Relaxed structures: SnO

Biaxial strain was applied to SnO in the (001) plane. Positive strain is tensile. The atoms and the rest of the lattice relaxed, so that the only stress is the imposed one.

SnO (P4/nmm), +2.4% biaxial strain in the (001) plane, other dimensions held, relaxed in PBE+D3(BJ) (VASP):
{"group": "P4/nmm", "origin": 2, "cell": {"a": 3.93, "c": 4.747}, "sites": [["O", "2a", 0.25, 0.75, 0], ["Sn", "2c", 0.25, 0.25, 0.2388]]}
